Crystal record: MoPtAl (Cmmm)

The starting structure is that of TiAl2 (Cmmm), with Ti replaced by Mo and half of the Al replaced by Pt in one ordered arrangement.

r2SCAN: meta-GGA DFT (our DFT code), gave the structure
HSE06: hybrid DFT (our DFT code), relaxed for itself
PBEsol: plane-wave DFT (our DFT code), relaxed for itself
HISS+SOC: hybrid DFT (our DFT code), relaxed for itself

Computing times, on virtual CPUs of a shared AMD EPYC server
Method | k-points | One run
r2SCAN (our DFT code) | 10×10×9 | 65 s on 1 CPU
r2SCAN (VASP) | 10×10×9 | not given
PBEsol (our DFT code) | 10×10×9 | 41 s on 1 CPU
OFR2 (VASP) | 10×10×9 | not given
r2SCAN (our DFT code, second run) | 10×10×9 | 44 s on 1 CPU
HISS+SOC (our DFT code) | 8×8×7 | 87 s on 16 CPUs
HSE06 (our DFT code) | 8×8×7 | 51 s on 4 CPUs
RPA@r2SCAN (VASP) | n/a | not given
PBEsol+DMFT (w2dynamics) | 10×8×10 | not given
One run is the wall time to compute the 6-atom cell from scratch, at fixed geometry with those k-points, plus any analysis of its bands, orbitals and charges, which differs between methods. The RPA's time for a cell covers about twenty starts of its program, on the primitive cell and several k-meshes, which count as one run. DMFT's k-points and times are for primitive cells, which can have fewer atoms, and one run covers its bands and all the iterations of its loop.

HSE06 tends to make a metal's bands too wide and its moments too large, so a GGA is often nearer to measurement. HISS+SOC tends to make a metal's bands too wide and its moments too large, so a GGA is often nearer to measurement. HISS is a doubly range-separated hybrid on PBE, with exact exchange only at middle range. The density of states is a broadened average over interpolated bands, and can be 20% or more from the value at the Fermi level itself.

The crystal is orthorhombic, Cmmm (No. 65), with a = 3.831 Å, b = 11.542 Å, c = 4.122 Å. Its sites are Al 4j (0, 0.3466, 1/2); Mo 4i (0, 0.1795, 0); Pt 2b (0, 1/2, 0), 2d (0, 0, 1/2).

Property | Method and value
Formation energy (eV/atom) | r2SCAN gives −0.431, HSE06 gives −0.485, PBEsol gives −0.400
Volume per atom (Å³) | r2SCAN gives 15.19, HSE06 gives 15.05, PBEsol gives 14.98, HISS+SOC gives 14.87
Bulk modulus (GPa) | PBEsol gives 212
Density of states at E_F (states/eV per atom) | r2SCAN gives 0.44, HSE06 gives 0.26, PBEsol gives 0.50, HISS+SOC gives 0.21
Shear modulus (GPa) | PBEsol gives 59
Debye temperature from elasticity (K) | PBEsol gives 306
Highest phonon at Γ (cm⁻¹) | HSE06 gives 330, PBEsol gives 336

It has no band gap in r2SCAN. It has none in HISS+SOC or HSE06 either. The force field EAM has no result, as it relaxes the crystal to another structure. Dynamical mean-field theory (PBEsol+DMFT in w2dynamics; U = 3.2 eV and J = 0.53 eV on Mo d) describes the paramagnet at 600 K. Such results depend on U and J. The paramagnet is a Fermi liquid. It has a mass enhancement of 1.1 and no large unscreened d moment.

At 0 K, PBEsol finds no imaginary vibration at the zone centre, though HSE06 finds it unstable, with imaginary vibration at the zone centre (down to 69i cm⁻¹). The RPA's numerical error is about 5 meV per atom in a crystal with a clear gap and 15 in one without, or at times three times that, so it doesn't resolve smaller differences. In RPA@r2SCAN (VASP), at the r2SCAN geometry, this crystal's formation energy from the elements is −0.416 eV/atom.